Relaxed structures: TiAu4

Films of TiAu4 with (100) faces were cut to different thicknesses. Each has the bulk's composition, and bare surfaces. The in-plane lattice was held at the bulk's, and all atoms relaxed.

The (100) surface of TiAu4 (I4/m), 6.5 Å film, relaxed in r2SCAN (our DFT code):
10
Lattice="3.9794 0 0 0 6.5265 0 0 0 18.8947" pbc="T T F"
Au 1.99 0.597 6.654
Au 0 5.096 6.956
Ti 1.99 3.423 7.786
Au 0 1.58 8.294
Au 1.99 5.845 9.183
Au 0 3.945 9.712
Au 1.99 1.683 10.6
Ti 0 6.367 11.108
Au 1.99 4.694 11.939
Au 0 2.667 12.241

The (100) surface of TiAu4 (I4/m), 6.5 Å film, relaxed in PBEsol (Quantum ESPRESSO):
10
Lattice="3.9521 0 0 0 6.4585 0 0 0 18.8947" pbc="T T F"
Au 1.976 0.612 6.672
Au 0 5.092 7.076
Ti 1.976 3.324 7.819
Au 0 1.486 8.362
Au 1.976 5.79 9.184
Au 0 3.898 9.71
Au 1.976 1.743 10.533
Ti 0 6.364 11.076
Au 1.976 4.595 11.818
Au 0 2.617 12.223

The (100) surface of TiAu4 (I4/m), 9.7 Å film, relaxed in r2SCAN (our DFT code):
15
Lattice="3.9794 0 0 0 6.5265 0 0 0 22.127" pbc="T T F"
Au 1.99 0.474 6.615
Au 0 5.068 7.028
Ti 1.99 3.393 7.831
Au 0 1.591 8.153
Au 1.99 5.851 9.206
Au 0 3.955 9.766
Au 1.99 1.893 10.271
Ti 0 0 11.064
Au 1.99 4.633 11.856
Au 0 2.571 12.361
Au 1.99 0.676 12.921
Au 0 4.935 13.974
Ti 1.99 3.134 14.296
Au 0 1.458 15.099
Au 1.99 6.052 15.512

The (100) surface of TiAu4 (I4/m), 9.7 Å film, relaxed in PBEsol (Quantum ESPRESSO):
15
Lattice="3.9521 0 0 0 6.4585 0 0 0 22.127" pbc="T T F"
Au 1.976 0.53 6.671
Au 0 5.067 7.125
Ti 1.976 3.305 7.86
Au 0 1.488 8.294
Au 1.976 5.779 9.217
Au 0 3.901 9.764
Au 1.976 1.884 10.317
Ti 0 0 11.064
Au 1.976 4.574 11.81
Au 0 2.557 12.363
Au 1.976 0.68 12.91
Au 0 4.971 13.833
Ti 1.976 3.153 14.267
Au 0 1.392 15.002
Au 1.976 5.928 15.456

The (100) surface of TiAu4 (I4/m), 12.9 Å film, relaxed in r2SCAN (our DFT code):
20
Lattice="3.9794 0 0 0 6.5265 0 0 0 25.3594" pbc="T T F"
Au 1.99 0.502 6.623
Au 0 5.067 6.994
Ti 1.99 3.389 7.803
Au 0 1.571 8.194
Au 1.99 5.856 9.183
Au 0 3.951 9.728
Au 1.99 1.882 10.297
Ti 0 0.01 11.066
Au 1.99 4.582 11.747
Au 0 2.571 12.407
Au 1.99 0.692 12.952
Au 0 5.208 13.613
Ti 1.99 3.254 14.293
Au 0 1.381 15.063
Au 1.99 5.838 15.631
Au 0 3.934 16.176
Au 1.99 1.693 17.165
Ti 0 6.401 17.556
Au 1.99 4.723 18.365
Au 0 2.761 18.736

The (100) surface of TiAu4 (I4/m), 12.9 Å film, relaxed in PBEsol (Quantum ESPRESSO):
20
Lattice="3.9521 0 0 0 6.4585 0 0 0 25.3594" pbc="T T F"
Au 1.976 0.545 6.683
Au 0 5.068 7.121
Ti 1.976 3.309 7.854
Au 0 1.484 8.315
Au 1.976 5.782 9.211
Au 0 3.895 9.755
Au 1.976 1.87 10.343
Ti 0 0.005 11.079
Au 1.976 4.536 11.753
Au 0 2.548 12.4
Au 1.976 0.681 12.96
Au 0 5.152 13.606
Ti 1.976 3.224 14.28
Au 0 1.359 15.016
Au 1.976 5.793 15.604
Au 0 3.906 16.148
Au 1.976 1.746 17.044
Ti 0 6.379 17.505
Au 1.976 4.62 18.239
Au 0 2.684 18.676
